Relaxed structures: WMoC2

A uniaxial stress strained WMoC2 along [010]. Positive strain is tensile. Indices refer to the conventional cell of the ordered crystal (Pmm2). On the hexagonal axes of the simpler crystal in which Mo and W aren't told apart, [010] is of the type <11-20>. The atoms and the rest of the lattice relaxed, so that the only stress is the imposed one.

WMoC2 (Pmm2), relaxed in r2SCAN (VASP):
{"group": "Pmm2", "cell": {"a": 2.831, "b": 2.916, "c": 5.049}, "sites": [["C", "1c", 0.5, 0, 0.335], ["C", "1d", 0.5, 0.5, 0.8318], ["Mo", "1a", 0, 0, 0.9993], ["W", "1b", 0, 0.5, 0.5005]]}

WMoC2 (Pmm2), relaxed in PBE (VASP):
{"group": "Pmm2", "cell": {"a": 2.835, "b": 2.917, "c": 5.051}, "sites": [["C", "1c", 0.5, 0, 0.3342], ["C", "1d", 0.5, 0.5, 0.8326], ["Mo", "1a", 0, 0, 0.9994], ["W", "1b", 0, 0.5, 0.5004]]}

WMoC2 (Pmm2), -1.6% uniaxial strain along [010], relaxed in r2SCAN (VASP):
{"group": "Pmm2", "cell": {"a": 2.837, "b": 2.869, "c": 5.076}, "sites": [["C", "1c", 0.5, 0, 0.3343], ["C", "1d", 0.5, 0.5, 0.8313], ["Mo", "1a", 0, 0, 0], ["W", "1b", 0, 0.5, 0.5012]]}

WMoC2 (Pmm2), -1.6% uniaxial strain along [010], relaxed in PBEsol (Quantum ESPRESSO):
{"group": "Pmm2", "cell": {"a": 2.823, "b": 2.848, "c": 5.038}, "sites": [["C", "1c", 0.5, 0, 0.3331], ["C", "1d", 0.5, 0.5, 0.8321], ["Mo", "1a", 0, 0, 0.0002], ["W", "1b", 0, 0.5, 0.5012]]}

WMoC2 (Pmm2), -1.6% uniaxial strain along [010], relaxed in PBE (VASP):
{"group": "Pmm2", "cell": {"a": 2.841, "b": 2.869, "c": 5.078}, "sites": [["C", "1c", 0.5, 0, 0.3334], ["C", "1d", 0.5, 0.5, 0.8319], ["Mo", "1a", 0, 0, 0.0001], ["W", "1b", 0, 0.5, 0.5012]]}

WMoC2 (Pmm2), -0.8% uniaxial strain along [010], relaxed in r2SCAN (VASP):
{"group": "Pmm2", "cell": {"a": 2.834, "b": 2.893, "c": 5.062}, "sites": [["C", "1c", 0.5, 0, 0.3346], ["C", "1d", 0.5, 0.5, 0.8316], ["Mo", "1a", 0, 0, 0.9996], ["W", "1b", 0, 0.5, 0.5008]]}

WMoC2 (Pmm2), -0.8% uniaxial strain along [010], relaxed in PBEsol (Quantum ESPRESSO):
{"group": "Pmm2", "cell": {"a": 2.82, "b": 2.871, "c": 5.025}, "sites": [["C", "1c", 0.5, 0, 0.3336], ["C", "1d", 0.5, 0.5, 0.8325], ["Mo", "1a", 0, 0, 0.9999], ["W", "1b", 0, 0.5, 0.5008]]}

WMoC2 (Pmm2), -0.8% uniaxial strain along [010], relaxed in PBE (VASP):
{"group": "Pmm2", "cell": {"a": 2.839, "b": 2.892, "c": 5.065}, "sites": [["C", "1c", 0.5, 0, 0.3338], ["C", "1d", 0.5, 0.5, 0.8323], ["Mo", "1a", 0, 0, 0.9998], ["W", "1b", 0, 0.5, 0.5008]]}

WMoC2 (Pmm2), +0.8% uniaxial strain along [010], relaxed in r2SCAN (VASP):
{"group": "Pmm2", "cell": {"a": 2.829, "b": 2.939, "c": 5.037}, "sites": [["C", "1c", 0.5, 0, 0.3354], ["C", "1d", 0.5, 0.5, 0.832], ["Mo", "1a", 0, 0, 0.9991], ["W", "1b", 0, 0.5, 0.5002]]}

WMoC2 (Pmm2), +0.8% uniaxial strain along [010], relaxed in PBEsol (Quantum ESPRESSO):
{"group": "Pmm2", "cell": {"a": 2.814, "b": 2.918, "c": 5.0}, "sites": [["C", "1c", 0.5, 0, 0.3344], ["C", "1d", 0.5, 0.5, 0.8331], ["Mo", "1a", 0, 0, 0.9991], ["W", "1b", 0, 0.5, 0.5]]}

WMoC2 (Pmm2), +0.8% uniaxial strain along [010], relaxed in PBE (VASP):
{"group": "Pmm2", "cell": {"a": 2.832, "b": 2.939, "c": 5.04}, "sites": [["C", "1c", 0.5, 0, 0.3346], ["C", "1d", 0.5, 0.5, 0.8328], ["Mo", "1a", 0, 0, 0.9991], ["W", "1b", 0, 0.5, 0.5001]]}

WMoC2 (Pmm2), +1.6% uniaxial strain along [010], relaxed in r2SCAN (VASP):
{"group": "Pmm2", "cell": {"a": 2.826, "b": 2.963, "c": 5.024}, "sites": [["C", "1c", 0.5, 0, 0.3358], ["C", "1d", 0.5, 0.5, 0.8323], ["Mo", "1a", 0, 0, 0.9987], ["W", "1b", 0, 0.5, 0.4999]]}

WMoC2 (Pmm2), +1.6% uniaxial strain along [010], relaxed in PBEsol (Quantum ESPRESSO):
{"group": "Pmm2", "cell": {"a": 2.811, "b": 2.941, "c": 4.987}, "sites": [["C", "1c", 0.5, 0, 0.3349], ["C", "1d", 0.5, 0.5, 0.8334], ["Mo", "1a", 0, 0, 0.9987], ["W", "1b", 0, 0.5, 0.4996]]}

WMoC2 (Pmm2), +1.6% uniaxial strain along [010], relaxed in PBE (VASP):
{"group": "Pmm2", "cell": {"a": 2.829, "b": 2.962, "c": 5.027}, "sites": [["C", "1c", 0.5, 0, 0.3351], ["C", "1d", 0.5, 0.5, 0.8331], ["Mo", "1a", 0, 0, 0.9988], ["W", "1b", 0, 0.5, 0.4997]]}

WMoC2 (Pmm2), +1.6% uniaxial strain along [010], other dimensions held, relaxed in r2SCAN (VASP):
{"group": "Pmm2", "cell": {"a": 2.831, "b": 2.963, "c": 5.049}, "sites": [["C", "1c", 0.5, 0, 0.3357], ["C", "1d", 0.5, 0.5, 0.832], ["Mo", "1a", 0, 0, 0.9989], ["W", "1b", 0, 0.5, 0.5001]]}

WMoC2 (Pmm2), +1.6% uniaxial strain along [010], other dimensions held, relaxed in PBEsol (Quantum ESPRESSO):
{"group": "Pmm2", "cell": {"a": 2.818, "b": 2.941, "c": 5.012}, "sites": [["C", "1c", 0.5, 0, 0.3348], ["C", "1d", 0.5, 0.5, 0.8331], ["Mo", "1a", 0, 0, 0.9989], ["W", "1b", 0, 0.5, 0.4998]]}

WMoC2 (Pmm2), +1.6% uniaxial strain along [010], other dimensions held, relaxed in PBE (VASP):
{"group": "Pmm2", "cell": {"a": 2.836, "b": 2.962, "c": 5.049}, "sites": [["C", "1c", 0.5, 0, 0.335], ["C", "1d", 0.5, 0.5, 0.8328], ["Mo", "1a", 0, 0, 0.9989], ["W", "1b", 0, 0.5, 0.4999]]}
